Relaxed structures: Ga7Al3

One point defect at a time was put into Ga7Al3: Ga vacancy (site 1 of 4); Ga vacancy (site 2 of 4). The perfect cell has 30 atoms. Its lattice was held, and the atoms relaxed.

Ga7Al3 (P-1), relaxed in r2SCAN:
{"group": "P-1", "cell": {"a": 2.882, "b": 5.708, "c": 10.542, "alpha": 98.53, "beta": 97.3, "gamma": 90.09}, "sites": [["Al", "1c", 0, 0.5, 0], ["Al", "2i", 0.2009, 0.0974, 0.3994], ["Ga", "1a", 0, 0, 0], ["Ga", "2i", 0.2029, 0.6065, 0.4055], ["Ga", "2i", 0.4017, 0.2007, 0.7998], ["Ga", "2i", 0.4042, 0.6976, 0.798]]}

Ga7Al3 (P-1), relaxed in PBEsol:
{"group": "P-1", "cell": {"a": 2.885, "b": 5.708, "c": 10.561, "alpha": 98.55, "beta": 97.26, "gamma": 90.29}, "sites": [["Al", "1c", 0, 0.5, 0], ["Al", "2i", 0.2006, 0.0982, 0.3996], ["Ga", "1a", 0, 0, 0], ["Ga", "2i", 0.2007, 0.6049, 0.4041], ["Ga", "2i", 0.4016, 0.2002, 0.7998], ["Ga", "2i", 0.4038, 0.6979, 0.7984]]}

A neutral Ga vacancy (site 1 of 4) in Ga7Al3 (P-1), 30-atom cell, relaxed in r2SCAN:
{"group": "P-1", "cell": {"a": 6.398, "b": 8.106, "c": 10.57, "alpha": 89.96, "beta": 78.57, "gamma": 72.1}, "sites": [["Al", "1c", 0, 0.5, 0], ["Al", "2i", 0.1331, 0.9671, 0.5996], ["Al", "2i", 0.1987, 0.7003, 0.3993], ["Al", "2i", 0.3287, 0.1656, 0.9994], ["Al", "2i", 0.465, 0.6353, 0.6001], ["Ga", "2i", 0.0604, 0.224, 0.8095], ["Ga", "2i", 0.0668, 0.7429, 0.81], ["Ga", "2i", 0.1383, 0.4687, 0.6007], ["Ga", "2i", 0.1976, 0.1986, 0.401], ["Ga", "2i", 0.2612, 0.4345, 0.202], ["Ga", "2i", 0.2623, 0.9383, 0.194], ["Ga", "2i", 0.3356, 0.6737, 0.9994], ["Ga", "2i", 0.3901, 0.9055, 0.8053], ["Ga", "2i", 0.3957, 0.4012, 0.7998], ["Ga", "2i", 0.4708, 0.1333, 0.5989]]}

A neutral Ga vacancy (site 1 of 4) in Ga7Al3 (P-1), 30-atom cell, relaxed in PBEsol:
{"group": "P-1", "cell": {"a": 6.408, "b": 8.095, "c": 10.591, "alpha": 89.94, "beta": 78.51, "gamma": 72.22}, "sites": [["Al", "1c", 0, 0.5, 0], ["Al", "2i", 0.1334, 0.9671, 0.5991], ["Al", "2i", 0.199, 0.7, 0.3988], ["Al", "2i", 0.3265, 0.1644, 0.9998], ["Al", "2i", 0.4653, 0.6352, 0.6002], ["Ga", "2i", 0.0613, 0.224, 0.8091], ["Ga", "2i", 0.0668, 0.7433, 0.809], ["Ga", "2i", 0.1377, 0.4674, 0.6019], ["Ga", "2i", 0.1976, 0.1999, 0.3997], ["Ga", "2i", 0.2618, 0.4348, 0.2006], ["Ga", "2i", 0.2633, 0.9371, 0.1948], ["Ga", "2i", 0.3348, 0.6744, 0.9995], ["Ga", "2i", 0.3915, 0.9043, 0.8052], ["Ga", "2i", 0.3964, 0.401, 0.8005], ["Ga", "2i", 0.4697, 0.1321, 0.6001]]}

A neutral Ga vacancy (site 2 of 4) in Ga7Al3 (P-1), 30-atom cell, relaxed in r2SCAN:
29
Lattice="-2.8775 -5.7141 0.0863 -5.7673 5.6954 0.1134 1.3004 1.5338 -10.3771" pbc="T T T"
Al -1.588 4.348 -10.31
Ga -4.459 1.537 -10.209
Ga -1.561 1.515 -10.232
Ga -7.328 1.546 -10.136
Ga -2.986 0.043 -8.223
Ga -0.064 -0.043 -8.184
Ga -2.998 -2.801 -8.126
Ga -5.928 0.01 -8.09
Ga -3.046 2.977 -8.068
Ga -5.841 2.916 -8.03
Al -1.529 1.426 -6.188
Ga -1.47 -1.39 -6.122
Al -4.414 1.435 -6.137
Ga -4.465 -1.317 -6.045
Al -7.31 1.356 -6.029
Ga -3.001 2.941 -4.28
Al -0.027 0.005 -4.168
Ga -5.749 2.898 -4.175
Ga -2.951 -2.841 -4.145
Al -2.925 0.06 -4.079
Al -5.858 0.036 -4.019
Ga -1.483 1.532 -2.124
Ga -4.358 -1.373 -1.978
Ga -1.462 -1.347 -2.049
Ga -7.214 1.509 -1.962
Ga -4.345 1.479 -2.016
Ga -4.351 4.33 -1.968
Al -2.863 -2.875 0.067
Al -5.761 2.835 0.113

A neutral Ga vacancy (site 2 of 4) in Ga7Al3 (P-1), 30-atom cell, relaxed in PBEsol:
29
Lattice="-2.8903 -5.7189 0.0896 -5.7622 5.6846 0.1106 1.3045 1.5416 -10.3967" pbc="T T T"
Ga -1.581 -4.154 -10.274
Ga -1.57 1.521 -10.262
Al -1.582 4.354 -10.321
Ga -4.464 1.536 -10.227
Ga -0.061 -0.022 -8.208
Ga -2.987 0.053 -8.225
Ga -3.001 -2.801 -8.147
Ga -5.923 0.02 -8.112
Ga -5.841 2.918 -8.056
Ga -3.039 2.983 -8.093
Al -1.525 1.445 -6.197
Ga -1.473 -1.392 -6.147
Ga -4.467 -1.318 -6.07
Al -4.413 1.465 -6.141
Al -7.31 1.344 -6.048
Ga -3.002 2.951 -4.262
Al -0.025 0.004 -4.185
Ga -5.772 2.889 -4.154
Ga -2.961 -2.833 -4.135
Al -2.927 0.059 -4.091
Al -5.857 0.025 -4.032
Ga -1.464 -1.373 -2.063
Ga -1.478 1.503 -2.116
Ga -4.362 -1.398 -1.978
Ga -7.219 1.464 -1.957
Ga -4.343 1.457 -2.021
Ga -4.344 4.305 -1.973
Al -2.873 -2.877 0.074
Al -5.764 2.825 0.108
